Relaxed structures from a DFT study of interstitial Cl in SrTiO3 (Pm-3m)

They can include metastable forms and reference structures, such as a clean host or a free molecule. Learned potentials proposed many of the starting structures, and made any amorphous part.

A periodic cell (ClO36Sr12Ti12, charge -1), relaxed in r2SCAN:
61
Lattice="3.9067 7.8133 3.9067 3.9067 3.9067 -7.8133 -3.9067 7.8133 -3.9067" pbc="T T T"
Ti 1.912 9.775 -9.631
O 1.952 11.743 -9.504
Ti 1.967 13.7 -9.462
O 2.038 5.934 -7.776
O 2.202 9.694 -7.817
Sr -0.085 11.896 -7.847
Sr 3.797 7.905 -7.727
Sr 3.88 11.679 -7.678
O 1.963 13.847 -7.669
Sr 3.921 15.613 -7.716
O 0.03 9.707 -7.027
Ti -1.592 9.741 -6.084
O 5.822 7.794 -5.896
O 1.756 11.697 -5.936
O 5.755 15.611 -5.918
O 3.876 17.589 -5.869
Ti 1.94 5.828 -5.834
O 1.815 7.831 -5.767
Ti 1.588 9.746 -5.834
Ti 5.702 9.732 -5.804
O 3.857 9.756 -5.794
O 3.818 13.549 -5.763
O 5.806 11.675 -5.718
Ti 1.91 13.612 -5.715
O 3.844 5.952 -5.61
O 1.971 15.614 -5.615
O -0.069 9.745 -4.832
O 1.86 5.777 -3.865
O -1.982 6.041 -3.872
Cl -2.431 9.538 -3.896
O 5.773 9.606 -3.851
Sr 7.55 11.45 -3.88
Sr 3.85 11.658 -3.852
Sr 3.944 15.34 -3.949
Sr 0 7.645 -3.76
Sr 3.771 7.867 -3.849
O 2.09 9.866 -3.806
O 1.882 13.495 -3.844
Sr -0.045 11.832 -3.73
O 2.031 15.638 -2.19
O 5.826 11.726 -2.069
O -0.018 5.736 -1.972
O 1.827 7.794 -1.968
O 2.084 3.877 -1.868
Ti 1.921 5.812 -1.899
O 3.857 5.968 -1.923
O 3.846 9.696 -1.877
Ti 5.816 9.689 -1.873
O -0.084 9.807 -1.919
Ti 1.919 9.755 -1.938
O 3.871 13.611 -1.949
O -0.023 13.696 -1.874
Ti 1.918 13.69 -1.854
O 1.904 11.719 -1.749
O 5.636 10.014 -0.066
O 1.895 5.896 0.049
O 1.799 9.644 0.042
Sr 3.85 11.716 0.047
Sr 3.86 7.819 0.058
O 3.828 9.756 1.785
Ti 2.033 9.739 1.953

A periodic cell (ClO36Sr12Ti12, charge +1), relaxed in r2SCAN:
61
Lattice="3.9067 7.8133 3.9067 3.9067 3.9067 -7.8133 -3.9067 7.8133 -3.9067" pbc="T T T"
O -0.041 9.764 -9.691
Ti 1.914 9.801 -9.644
O 1.94 11.734 -9.409
Ti 1.958 13.704 -9.408
O 2.055 5.973 -7.779
Sr 3.863 7.855 -7.797
O 2.132 9.599 -7.814
Sr -0.101 11.823 -7.82
Sr 3.91 11.675 -7.709
Sr 3.941 15.637 -7.726
O 2.001 13.9 -7.632
O 0.093 9.727 -6.603
Ti -2.036 9.757 -6.134
O 1.843 11.695 -5.945
Ti 5.842 13.656 -5.854
Ti 1.968 5.82 -5.836
Ti 1.953 9.728 -5.804
Ti 5.81 9.719 -5.845
O 3.848 9.753 -5.8
O 1.86 7.829 -5.693
O 5.807 11.68 -5.712
Ti 1.906 13.603 -5.697
O 3.871 13.606 -5.732
O 3.858 5.918 -5.58
O 1.927 15.63 -5.575
O -0.219 9.701 -5.184
O 1.79 2.292 -3.995
O 1.858 5.735 -3.854
O -2.009 6.072 -3.879
O 5.792 9.59 -3.853
Sr 7.542 11.47 -3.879
Sr 3.952 15.445 -3.937
Sr 0.045 7.656 -3.783
Sr 3.814 7.829 -3.817
Cl -2.313 9.454 -3.833
O 2.003 9.889 -3.839
Sr 3.867 11.68 -3.84
Sr -0.023 11.77 -3.773
O 1.888 13.467 -3.841
O 1.932 15.649 -2.269
O 5.811 11.744 -2.099
O -0.03 5.805 -1.965
O 1.881 7.794 -1.994
Ti 1.905 5.801 -1.929
O 3.867 5.886 -1.917
O 3.84 9.727 -1.899
Ti 5.795 9.677 -1.935
O -0.074 9.78 -1.936
Ti 1.908 9.763 -1.917
O -0.06 13.673 -1.902
Ti 1.938 13.715 -1.874
O 3.858 13.673 -1.944
O 1.973 3.869 -1.806
O 1.896 11.728 -1.757
Sr 3.784 7.773 -0.002
O 1.824 9.636 0.037
Sr 3.803 11.758 0.003
O 1.89 5.915 0.052
O 3.868 9.761 1.792
O 1.911 3.882 1.898
O 1.887 11.699 1.861

A periodic cell (ClO36Sr12Ti12, atomic moments summing to 0.9 μB), relaxed in r2SCAN:
61
Lattice="3.9067 7.8133 3.9067 3.9067 3.9067 -7.8133 -3.9067 7.8133 -3.9067" pbc="T T T"
O -0.038 9.771 -9.704
Ti 1.914 9.786 -9.634
O 1.952 11.738 -9.471
Ti 1.961 13.703 -9.445
O 2.042 5.935 -7.779
Sr 3.825 7.876 -7.757
O 2.186 9.665 -7.8
Sr -0.082 11.886 -7.832
Sr 3.888 11.686 -7.689
O 1.978 13.863 -7.66
Sr 3.933 15.615 -7.713
O 0.028 9.717 -6.874
Ti -1.784 9.748 -6.111
O 1.796 11.697 -5.936
O 5.774 15.611 -5.917
Ti 1.948 5.822 -5.837
O 1.844 7.831 -5.753
Ti 1.742 9.743 -5.822
Ti 5.733 9.728 -5.825
O 3.857 9.759 -5.785
O 3.836 13.571 -5.755
O 5.811 11.676 -5.721
Ti 1.925 13.613 -5.71
O 3.851 5.934 -5.605
O 1.952 15.62 -5.605
O -0.082 9.731 -4.968
O 1.864 5.767 -3.862
O -2.006 6.04 -3.864
Cl -2.392 9.511 -3.877
Sr 7.558 11.463 -3.87
Sr 3.95 15.362 -3.943
Sr 0.005 7.635 -3.775
Sr 3.784 7.849 -3.844
O 5.79 9.606 -3.847
O 2.063 9.867 -3.827
Sr 3.854 11.675 -3.845
Sr -0.043 11.827 -3.751
O 1.887 13.493 -3.842
O 1.988 15.643 -2.209
O 5.815 11.726 -2.068
O -0.025 5.763 -1.968
O 1.843 7.796 -1.977
O -0.083 9.8 -1.953
Ti 1.919 5.818 -1.911
O 3.857 5.93 -1.919
O 3.841 9.702 -1.894
Ti 5.801 9.681 -1.906
Ti 1.908 9.758 -1.929
O 3.868 13.643 -1.936
O -0.033 13.687 -1.883
Ti 1.915 13.691 -1.862
O 2.03 3.869 -1.846
O 1.903 11.723 -1.76
O 5.638 10.034 -0.068
O 1.886 5.904 0.048
Sr 3.833 7.795 0.036
O 1.811 9.649 0.034
Sr 3.829 11.737 0.028
O 3.846 9.757 1.784
O 1.911 3.886 1.912
Ti 2.02 9.744 1.958

A periodic cell (ClO36Sr12Ti12, charge -1), relaxed in r2SCAN:
61
Lattice="3.9067 7.8133 3.9067 3.9067 3.9067 -7.8133 -3.9067 7.8133 -3.9067" pbc="T T T"
Sr 0.053 11.813 -11.643
O 0.072 9.821 -9.877
Ti 1.915 13.756 -9.769
O 2.042 5.922 -7.798
O -1.858 9.727 -7.829
O 1.781 9.685 -7.795
Sr 0.048 11.739 -7.805
O 2.099 13.707 -7.827
Cl 3.95 10.224 -6.019
O 2.068 15.681 -5.951
Ti 1.982 6.193 -5.854
O 0.766 7.768 -5.916
O 2.972 7.861 -5.897
Ti 1.726 9.381 -5.888
Ti -1.906 9.77 -5.895
Ti 2.016 13.602 -5.879
O 4.006 13.578 -5.85
O 2.036 3.923 -5.804
O 3.993 5.696 -5.762
O -1.997 7.844 -5.791
O 5.882 7.882 -5.813
O -0.081 10.015 -5.753
O 1.827 11.807 -5.828
Sr 3.88 15.622 -4.222
O 1.979 9.619 -3.959
O 5.912 9.889 -3.955
Sr 0.107 3.954 -3.929
O -1.778 5.853 -3.886
O 1.918 6.07 -3.914
O -2.002 9.845 -3.898
Sr 0.116 11.714 -3.934
O 1.997 13.797 -3.903
Sr 4.08 7.857 -3.795
Sr 4.049 11.85 -3.79
Sr -0.049 7.852 -3.701
O 1.979 4.011 -2.071
O 3.966 5.996 -2.057
O 1.995 11.714 -2.084
O 0.067 2.119 -2.018
O -1.921 3.936 -1.974
Ti 2.055 5.916 -1.967
O 0.046 9.848 -2.022
Ti 2.019 9.834 -2.032
O 3.969 9.794 -1.975
Ti 5.946 9.87 -2
Ti -1.89 5.881 -1.93
O -1.862 7.825 -1.926
O 1.983 7.873 -1.854
O 3.939 13.392 -1.947
Ti 2.138 13.733 -1.946
O 0.058 5.927 -1.79
O 0.178 13.551 -1.824
Sr 0.155 3.943 -0.179
Sr 0.069 8.077 -0.216
Sr 4.021 7.88 -0.095
O 2.252 5.827 0.003
O 1.988 9.864 -0.028
Sr 0.108 11.727 0.008
Ti 2.315 5.881 1.933
O 2.333 7.87 1.907
Ti 2.061 9.769 1.909

A periodic cell (ClO36Sr12Ti12, charge +1), relaxed in r2SCAN:
61
Lattice="3.9067 7.8133 3.9067 3.9067 3.9067 -7.8133 -3.9067 7.8133 -3.9067" pbc="T T T"
O 2.112 5.912 -7.797
O 1.678 9.749 -7.785
O -1.77 9.773 -7.828
Sr 0.015 11.774 -7.835
O 2.129 13.728 -7.815
Cl 3.991 10.081 -6.169
O 3.969 17.598 -6.04
Ti 2.026 5.856 -5.854
O 1.169 7.765 -5.884
O 2.609 7.942 -5.913
Ti -1.951 9.795 -5.913
Ti 1.696 9.806 -5.877
Ti 1.972 13.655 -5.888
O 2.039 15.667 -5.905
O 2.058 3.95 -5.833
O -1.817 7.843 -5.846
O 1.847 11.755 -5.845
O 3.989 13.591 -5.802
O 3.982 5.798 -5.718
O -0.085 9.997 -5.624
Sr 3.89 15.604 -4.128
O 2.079 9.729 -3.956
Sr 0.064 3.933 -3.928
O -1.693 5.879 -3.881
O 1.88 5.982 -3.92
Sr -3.804 7.872 -3.86
O -2.068 9.806 -3.894
O 5.832 9.845 -3.936
Sr 0.084 11.777 -3.876
Sr 3.987 11.765 -3.88
O 1.922 13.746 -3.918
Sr 4.027 7.84 -3.837
Sr -0.024 7.867 -3.747
O 0.076 2.032 -2.079
O 3.969 5.952 -2.121
O 0.042 9.825 -2.07
O 3.953 13.438 -2.062
O 1.949 3.99 -2.017
Ti 2.038 9.836 -2.014
Ti 5.949 9.792 -2.014
Ti -1.945 9.867 -1.979
O 1.986 11.72 -2.016
Ti 2.147 13.723 -1.958
O -1.896 3.927 -1.949
Ti -1.896 5.9 -1.937
Ti 2.016 5.907 -1.936
O -1.887 7.835 -1.928
O 2.002 7.866 -1.92
O 3.984 9.809 -1.907
O -1.906 11.79 -1.939
O 0.058 5.935 -1.719
O 0.197 13.63 -1.73
Sr 0.093 3.876 -0.177
Sr 0.059 8.079 -0.212
Sr 3.999 7.898 -0.082
O 2.345 5.882 0.011
O 1.941 9.828 -0.017
Sr 0.118 11.724 0.005
Ti 2.014 9.767 1.923
Ti 2.339 5.918 1.953
O 2.276 7.859 1.961

A periodic cell (ClO36Sr12Ti12, atomic moments summing to 0.9 μB), relaxed in r2SCAN:
61
Lattice="3.9067 7.8133 3.9067 3.9067 3.9067 -7.8133 -3.9067 7.8133 -3.9067" pbc="T T T"
O 2.049 5.904 -7.803
O -1.839 9.746 -7.824
O 1.767 9.722 -7.792
Sr 0.032 11.754 -7.825
O 2.088 13.707 -7.825
Cl 3.96 10.191 -6.045
O 3.979 17.622 -5.976
Ti 2.011 6.049 -5.851
O 0.933 7.784 -5.904
O 2.848 7.873 -5.903
Ti 1.706 9.58 -5.883
Ti -1.936 9.786 -5.9
Ti 2.001 13.604 -5.884
O 2.058 15.674 -5.934
O 2.039 3.937 -5.816
O 3.983 5.726 -5.769
O -1.895 7.842 -5.813
O 5.862 7.885 -5.82
O 1.825 11.777 -5.839
O 3.998 13.578 -5.844
O -0.077 10.016 -5.729
Sr 3.883 15.622 -4.195
O 2 9.67 -3.954
Sr 0.088 3.944 -3.928
O -1.766 5.859 -3.885
O 1.923 6.03 -3.914
O -2.011 9.841 -3.899
O 5.907 9.878 -3.943
Sr 0.105 11.734 -3.912
O 1.987 13.77 -3.908
Sr -3.833 7.896 -3.846
Sr 4.063 7.851 -3.792
Sr 4.027 11.823 -3.812
Sr -0.033 7.857 -3.711
O 1.966 4.001 -2.052
O 3.963 5.981 -2.058
O 2.001 11.718 -2.055
O 0.071 2.073 -2.028
O -1.909 3.928 -1.959
Ti 2.042 5.913 -1.955
O 0.038 9.85 -2.028
Ti 2.025 9.836 -2.015
O 3.972 9.796 -1.962
Ti 5.949 9.845 -2.002
Ti -1.965 9.852 -1.965
O 3.954 13.421 -1.969
Ti 2.142 13.723 -1.952
Ti -1.891 5.888 -1.941
O -1.869 7.831 -1.936
O 1.984 7.871 -1.881
O 0.057 5.928 -1.782
O 0.185 13.579 -1.813
Sr 0.126 3.927 -0.187
Sr 0.06 8.07 -0.214
Sr 4.02 7.883 -0.094
O 2.262 5.839 0.008
O 1.978 9.85 -0.025
Sr 0.104 11.722 0.009
Ti 2.321 5.893 1.939
O 2.31 7.861 1.912
Ti 2.036 9.762 1.913

A periodic cell (ClO78Sr26Ti26, charge -1), relaxed in r2SCAN:
131
Lattice="11.72 3.9067 0 0 11.72 -3.9067 3.9067 0 11.72" pbc="T T T"
O 5.909 13.675 -3.886
O 1.983 11.715 -2.077
Ti 1.951 9.743 -1.974
O 7.82 9.814 -1.994
O 11.703 13.712 -1.975
O 5.903 7.828 -1.912
Ti 9.763 9.729 -1.924
O 3.909 9.756 -1.937
Ti 5.891 9.766 -1.938
O 5.835 11.73 -1.939
O 9.756 11.727 -1.915
O 7.805 13.66 -1.86
Ti 9.755 13.695 -1.938
O 1.92 7.829 -1.811
O 11.722 9.747 -1.848
O 1.947 2.058 0.008
Sr 3.922 3.887 -0.017
Sr 7.817 3.902 -0.01
O 2.034 5.747 0.005
O 5.825 5.818 0.01
O 9.806 5.82 0.013
Sr 3.919 7.804 -0.027
Sr 7.813 7.804 -0.003
Sr 11.732 7.788 -0.013
O 5.942 9.792 0.014
O 9.679 9.789 0.033
O 1.9 9.882 -0.014
Sr 3.925 11.73 0.035
Sr 7.813 11.74 0.001
Sr 11.719 11.726 0.019
O 9.823 13.655 0.013
O 1.965 7.794 1.841
O 3.911 1.991 1.931
Ti 1.946 5.835 1.916
O 7.821 5.877 1.927
Ti 9.781 5.853 1.94
O 5.856 7.797 1.878
O 9.807 7.806 1.919
Ti 1.946 9.804 1.914
O 3.902 9.756 1.856
O 11.733 9.777 1.855
Ti 9.783 13.722 1.929
Ti 1.956 1.946 1.958
Ti 5.88 1.973 1.98
O 5.895 3.909 2.005
O 9.735 3.909 2.001
O 3.913 5.811 1.985
O 11.729 5.823 1.985
Ti 5.869 5.876 1.951
Ti 5.863 9.792 1.979
Ti 9.789 9.781 1.961
O 5.875 11.683 2.006
O 9.761 11.707 1.988
O 11.737 13.613 1.988
O 13.67 15.608 2.037
O 1.921 3.894 2.053
O 7.821 9.751 2.105
Sr 3.805 7.792 3.635
Sr 7.818 11.922 3.686
Sr 7.914 7.79 3.77
O 1.997 1.847 3.902
O 5.804 1.926 3.922
Sr 3.925 3.897 3.893
Sr 11.72 3.926 3.905
Sr 7.785 3.953 3.944
O 5.892 5.941 3.926
O 9.759 5.89 3.906
Sr 11.766 7.768 3.893
O 5.653 9.613 3.938
O 9.973 9.712 3.929
O 13.632 9.837 3.91
Sr 3.924 11.69 3.936
Sr 11.756 11.742 3.858
O 13.704 13.596 3.9
O 9.726 13.684 3.907
O 7.836 1.971 5.79
O 9.884 3.882 5.847
O 3.888 5.485 5.822
O 11.734 5.832 5.824
O 4.609 7.709 5.849
O 13.61 7.768 5.789
Cl 7.776 10.199 5.766
Ti 13.642 13.632 5.849
O 11.714 13.822 5.816
O 3.908 1.941 5.907
Ti 5.829 2.07 5.862
O 5.896 3.896 5.871
O 7.886 5.626 5.909
Ti 9.723 5.867 5.864
Ti 13.648 5.885 5.871
Ti 5.831 6.144 5.86
O 6.823 7.803 5.857
O 9.769 7.818 5.895
Ti 5.564 9.327 5.865
Ti 10.068 9.728 5.877
Ti 13.817 9.761 5.855
O 10.071 11.724 5.862
O 13.578 11.709 5.92
O 5.66 11.782 5.911
Ti 9.789 13.62 5.852
O 11.838 9.639 5.985
O 3.766 9.978 5.951
O 5.92 1.95 7.813
Sr 3.952 3.899 7.824
Sr 7.798 3.927 7.805
Sr 11.725 3.914 7.809
O 9.834 5.857 7.829
O 13.639 5.919 7.825
O 5.805 5.986 7.808
O 5.793 9.574 7.796
O 13.774 9.734 7.843
O 9.784 9.772 7.818
Sr 3.915 11.691 7.806
O 13.574 13.69 7.846
Sr 11.766 7.765 7.859
Sr 11.754 11.729 7.867
Sr 7.916 7.803 7.951
Sr 7.848 11.834 7.981
Sr 3.81 7.79 8.069
O 3.889 2.074 9.746
O 5.936 3.943 9.684
O 13.639 3.951 9.727
O 7.822 5.932 9.73
Ti 5.872 1.843 9.774
O 7.842 1.818 9.816
O 9.693 3.906 9.777
Ti 5.883 5.814 9.763
Ti 9.794 5.814 9.777
Ti 13.704 5.826 9.767
O 11.709 5.858 9.829
O 13.605 7.833 9.832

A periodic cell (ClO78Sr26Ti26, charge +1), relaxed in r2SCAN:
131
Lattice="11.72 3.9067 0 0 11.72 -3.9067 3.9067 0 11.72" pbc="T T T"
O 7.816 9.789 -2.065
O 11.697 13.701 -2.069
Ti 1.943 9.763 -1.991
Ti 5.877 9.763 -1.973
O 1.963 11.72 -2.036
O 5.84 11.727 -1.951
Ti 9.75 13.691 -1.975
O 1.931 7.819 -1.915
O 5.861 7.824 -1.938
Ti 9.76 9.742 -1.948
O 3.901 9.765 -1.892
O 9.759 11.727 -1.937
O 11.727 9.755 -1.829
O 7.792 13.67 -1.825
O 1.886 1.992 -0.027
Sr 3.9 3.893 -0.023
Sr 7.788 3.916 -0.019
Sr 11.672 3.967 0.032
O 2.087 5.81 -0.023
O 5.762 5.848 -0.001
O 9.834 5.862 -0.008
Sr 3.904 7.807 -0.036
Sr 7.804 7.809 -0.019
Sr 11.707 7.808 -0.021
O 1.832 9.822 -0.035
O 5.992 9.786 0.009
O 9.624 9.775 0.013
Sr 3.904 11.715 -0.019
Sr 7.818 11.727 -0.028
Sr 11.71 11.734 -0.008
O 9.865 13.678 -0.01
O 3.895 9.754 1.786
O 11.727 9.771 1.769
O 7.813 13.683 1.824
Ti 1.953 1.953 1.934
O 3.901 1.972 1.856
Ti 5.872 1.959 1.938
Ti 1.927 5.853 1.916
Ti 5.842 5.856 1.932
O 7.806 5.876 1.867
Ti 9.76 5.865 1.932
O 1.946 7.809 1.88
O 5.86 7.82 1.929
O 9.764 7.82 1.936
Ti 1.949 9.8 1.896
Ti 5.85 9.77 1.945
Ti 9.784 13.722 1.901
O 1.936 3.903 1.968
O 5.867 3.912 1.97
O 9.739 3.915 1.956
O 3.905 5.844 2.031
O 11.716 5.849 2.004
Ti 9.777 9.787 1.954
O 1.962 11.714 1.961
O 5.846 11.724 1.964
O 9.766 11.719 1.96
O 11.727 13.661 2.03
O 7.807 9.781 2.163
Sr 3.809 7.796 3.699
Sr 7.803 11.937 3.67
Sr 3.893 3.872 3.849
Sr 7.869 7.746 3.753
Sr 11.744 11.763 3.832
O 2.027 1.907 3.879
O 5.737 1.955 3.903
Sr 7.815 3.918 3.896
Sr 11.717 3.925 3.882
O 5.95 5.91 3.917
O 9.692 5.878 3.893
Sr 11.764 7.769 3.856
O 5.549 9.723 3.934
O 10.076 9.738 3.913
O 13.558 9.801 3.89
Sr 3.846 11.761 3.861
O 9.67 13.691 3.89
O 13.773 13.65 3.893
Cl 7.834 10.078 5.624
O 3.893 5.569 5.736
O 11.71 13.75 5.732
Ti 5.822 1.974 5.816
O 9.815 3.899 5.838
Ti 5.876 5.821 5.846
O 11.713 5.827 5.759
Ti 9.753 5.875 5.848
Ti 13.644 5.892 5.842
O 5.03 7.731 5.837
O 13.603 7.779 5.812
O 6.462 7.889 5.825
Ti 13.807 9.763 5.844
Ti 9.744 13.622 5.832
Ti 13.578 13.667 5.83
O 3.9 1.98 5.929
O 5.905 3.915 5.858
O 7.855 5.732 5.937
O 9.776 7.83 5.867
Ti 5.522 9.804 5.855
Ti 10.1 9.751 5.858
O 5.658 11.725 5.869
O 10.03 11.727 5.859
O 13.736 11.714 5.863
O 11.857 9.709 6.075
O 3.741 9.958 6.079
O 5.933 1.958 7.796
Sr 3.913 3.899 7.813
Sr 7.819 3.915 7.802
Sr 11.703 3.92 7.782
O 5.767 5.929 7.78
O 9.861 5.864 7.809
O 13.586 5.879 7.801
O 5.896 9.686 7.772
O 9.711 9.773 7.801
O 13.843 9.756 7.824
O 9.849 13.673 7.81
O 13.481 13.673 7.824
Sr 7.878 7.799 7.91
Sr 11.756 7.77 7.854
Sr 11.741 11.733 7.856
Sr 7.818 11.778 7.91
Sr 3.824 7.816 7.982
Ti 5.833 1.929 9.744
O 3.885 2.024 9.678
O 5.907 3.905 9.705
O 13.609 3.945 9.737
O 7.812 5.893 9.654
O 7.814 1.813 9.826
O 9.716 3.898 9.771
Ti 5.862 5.846 9.762
Ti 9.768 5.83 9.76
Ti 13.662 5.838 9.755
O 13.635 7.828 9.779
O 11.698 5.88 9.852

A periodic cell (ClO78Sr26Ti26, atomic moments summing to 0.9 μB), relaxed in r2SCAN:
131
Lattice="11.72 3.9067 0 0 11.72 -3.9067 3.9067 0 11.72" pbc="T T T"
O 5.898 13.676 -3.898
Ti 1.951 9.753 -1.97
Ti 5.89 9.768 -1.957
O 7.823 9.801 -2.002
O 1.972 11.72 -2.042
O 11.706 13.7 -1.98
O 1.939 7.827 -1.868
O 5.883 7.827 -1.919
Ti 9.765 9.736 -1.933
O 3.911 9.771 -1.945
O 11.727 9.755 -1.855
O 5.849 11.733 -1.948
O 9.758 11.728 -1.922
O 7.807 13.673 -1.884
Ti 9.76 13.695 -1.947
O 1.948 2.018 -0.002
Sr 3.913 3.893 -0.016
Sr 7.809 3.909 -0.01
Sr 11.706 3.912 0.013
O 2.039 5.789 -0.003
O 5.826 5.832 0.005
O 9.799 5.843 0.007
Sr 3.916 7.81 -0.028
Sr 7.812 7.809 -0.012
Sr 11.73 7.795 -0.016
O 1.902 9.848 -0.019
O 5.945 9.792 0.008
O 9.682 9.78 0.024
Sr 3.921 11.734 0.019
Sr 7.818 11.741 -0.012
Sr 11.725 11.729 0.01
O 9.814 13.673 0.004
O 11.736 9.775 1.845
O 3.911 1.982 1.931
Ti 1.946 5.846 1.919
Ti 5.864 5.872 1.943
O 7.818 5.876 1.923
Ti 9.776 5.861 1.94
O 1.959 7.804 1.87
O 5.864 7.811 1.901
O 9.79 7.814 1.929
Ti 1.95 9.804 1.912
O 3.901 9.762 1.855
Ti 9.787 13.723 1.923
Ti 1.956 1.952 1.954
Ti 5.882 1.973 1.966
O 1.936 3.901 2.009
O 5.883 3.915 1.986
O 9.751 3.914 1.978
O 3.914 5.838 1.982
O 11.727 5.845 1.976
Ti 5.863 9.796 1.956
Ti 9.791 9.784 1.953
O 5.87 11.707 1.981
O 9.769 11.715 1.969
O 11.734 13.634 1.98
O 13.668 15.618 1.998
O 7.821 9.767 2.102
Sr 3.818 7.803 3.659
Sr 7.811 11.915 3.68
Sr 7.896 7.787 3.758
Sr 11.754 11.75 3.845
O 1.986 1.885 3.897
O 5.813 1.946 3.912
Sr 3.919 3.896 3.88
Sr 7.803 3.94 3.927
Sr 11.725 3.927 3.901
O 5.894 5.925 3.92
O 9.75 5.886 3.903
Sr 11.772 7.773 3.878
O 5.652 9.673 3.934
O 9.99 9.728 3.923
O 13.634 9.814 3.902
Sr 3.892 11.724 3.898
O 13.707 13.627 3.898
O 9.728 13.683 3.901
O 7.832 1.974 5.791
Ti 5.834 2.051 5.848
O 9.86 3.893 5.848
O 3.906 5.528 5.811
O 11.721 5.849 5.824
O 13.619 7.776 5.812
Cl 7.8 10.17 5.753
Ti 9.762 13.619 5.849
Ti 13.609 13.657 5.847
O 11.722 13.773 5.811
O 3.908 1.956 5.892
O 5.901 3.909 5.864
O 7.861 5.662 5.899
Ti 9.741 5.872 5.86
Ti 13.653 5.892 5.863
Ti 5.859 6.005 5.858
O 4.775 7.75 5.854
O 6.702 7.819 5.853
O 9.752 7.829 5.88
Ti 5.543 9.544 5.859
Ti 10.084 9.739 5.864
Ti 13.821 9.762 5.854
O 3.769 10.006 5.945
O 5.668 11.749 5.885
O 10.057 11.724 5.861
O 13.687 11.711 5.889
O 11.854 9.67 5.984
O 5.907 1.956 7.808
Sr 3.941 3.896 7.828
Sr 7.805 3.923 7.807
Sr 11.715 3.919 7.802
O 5.808 5.948 7.798
O 9.82 5.867 7.82
O 13.642 5.895 7.818
O 5.806 9.65 7.787
O 9.792 9.768 7.812
O 13.783 9.751 7.835
O 13.586 13.679 7.833
Sr 11.766 7.77 7.856
Sr 11.758 11.733 7.858
Sr 7.896 7.802 7.956
Sr 7.833 11.829 7.976
Sr 3.828 7.795 8.052
O 3.889 2.046 9.744
O 5.923 3.927 9.704
O 13.614 3.948 9.743
O 7.822 5.909 9.722
Ti 5.853 1.844 9.764
O 7.833 1.819 9.798
O 9.718 3.9 9.772
Ti 5.878 5.811 9.77
Ti 9.787 5.823 9.773
Ti 13.689 5.833 9.768
O 11.706 5.875 9.813
O 13.623 7.83 9.806

A periodic cell (ClO36Sr12Ti12, charge -1), relaxed in r2SCAN:
61
Lattice="3.9067 7.8133 3.9067 3.9067 3.9067 -7.8133 -3.9067 7.8133 -3.9067" pbc="T T T"
O 2.085 7.773 -9.623
Sr 3.713 11.618 -7.956
O -1.752 9.7 -7.903
O 1.879 9.811 -7.892
Sr -0.078 11.7 -7.857
O 2.054 13.645 -7.898
Sr 3.662 15.75 -7.927
Sr 3.932 8.076 -7.773
Sr 3.882 19.295 -7.749
Ti 1.8 9.774 -6.004
O 3.91 9.914 -5.993
Ti 2.019 13.653 -5.965
O 1.861 15.602 -5.987
O 3.893 17.461 -5.994
Ti 1.971 5.879 -5.912
O 2.014 7.823 -5.94
O 5.756 7.82 -5.913
O -0.025 9.703 -5.92
Ti -2.271 9.756 -5.867
Ti 5.811 9.847 -5.907
O 1.846 11.711 -5.917
O 3.88 5.821 -5.823
O 3.808 13.642 -5.727
O 2.024 9.736 -4.073
O 1.849 5.844 -3.969
Sr -0.084 7.798 -4.027
Sr 3.903 7.786 -3.996
O 5.764 9.771 -3.973
Sr 3.911 11.736 -4.025
Sr -0.078 11.756 -4.037
O 1.817 13.734 -3.958
Sr 3.868 15.595 -3.984
O -1.675 9.784 -3.929
O 5.595 13.611 -3.827
Ti 1.93 9.778 -2.283
O 2.009 11.71 -2.164
Ti -1.99 5.774 -2.059
O 3.829 5.819 -2.117
Ti 1.934 5.88 -2.06
O -2.007 7.784 -2.059
O 1.943 7.827 -2.092
Ti -1.963 9.762 -2.101
O 0.021 9.789 -2.136
Ti 1.909 13.668 -2.076
O 1.843 3.884 -1.996
O -0.045 5.915 -1.995
O 3.865 9.744 -1.961
O 5.827 11.692 -1.961
O -0.047 13.555 -1.978
O 3.821 13.777 -1.976
Ti 5.791 9.748 -1.911
O 1.776 15.62 -1.919
O 0.057 1.966 -0.745
Sr 3.886 7.685 -0.17
Sr 3.885 11.865 -0.177
O 1.96 5.923 -0.078
O 1.905 13.532 -0.053
Cl 1.54 9.822 0.022
O 3.898 9.78 0.944
O 2.126 7.848 2.003
Ti 2.374 9.763 2.203

A periodic cell (ClO36Sr12Ti12, charge +1), relaxed in HSE06:
61
Lattice="3.9067 7.8133 3.9067 3.9067 3.9067 -7.8133 -3.9067 7.8133 -3.9067" pbc="T T T"
O 2.091 5.915 -7.786
O 1.71 9.749 -7.778
O -1.813 9.786 -7.823
Sr 0.017 11.778 -7.846
O 2.115 13.724 -7.809
Cl 3.99 10.081 -6.126
O 3.963 17.602 -6.004
Ti 2.035 5.844 -5.853
O -1.823 7.842 -5.855
O 1.197 7.772 -5.878
O 2.59 7.936 -5.899
Ti -1.964 9.792 -5.924
Ti 1.675 9.81 -5.887
O 1.845 11.757 -5.853
Ti 1.962 13.643 -5.896
O 2.037 15.672 -5.893
O 2.059 3.956 -5.846
O 3.995 13.595 -5.81
O 3.996 5.803 -5.74
O -0.091 9.999 -5.67
Sr 3.895 15.613 -4.125
O 2.045 9.742 -3.954
Sr 0.057 3.938 -3.926
O -1.727 5.882 -3.881
O 1.903 5.966 -3.927
Sr -3.796 7.881 -3.86
O -2.039 9.81 -3.888
O 5.87 9.837 -3.932
Sr 0.079 11.762 -3.886
Sr 3.985 11.784 -3.856
O 1.946 13.735 -3.919
Sr 4.024 7.831 -3.825
Sr -0.025 7.864 -3.745
O 3.972 5.953 -2.1
O 0.079 2.039 -2.049
O 1.95 3.998 -1.999
O 0.045 9.813 -2.047
Ti 2.033 9.842 -2.026
Ti 5.952 9.781 -2.027
Ti -1.94 9.873 -1.987
O 1.98 11.714 -2.001
O 3.944 13.452 -2.04
Ti 2.161 13.727 -1.964
O -1.894 3.928 -1.947
Ti -1.897 5.901 -1.95
Ti 2.016 5.905 -1.94
O -1.886 7.822 -1.925
O 2.002 7.86 -1.931
O 3.981 9.81 -1.942
O -1.888 11.785 -1.938
O 0.198 13.635 -1.767
O 0.057 5.929 -1.741
Sr 0.085 3.873 -0.172
Sr 0.061 8.083 -0.221
Sr 3.988 7.899 -0.094
O 2.322 5.885 0.011
O 1.967 9.815 -0.009
Sr 0.125 11.716 0.005
Ti 2.362 5.921 1.946
Ti 2.003 9.763 1.921
O 2.274 7.863 1.973
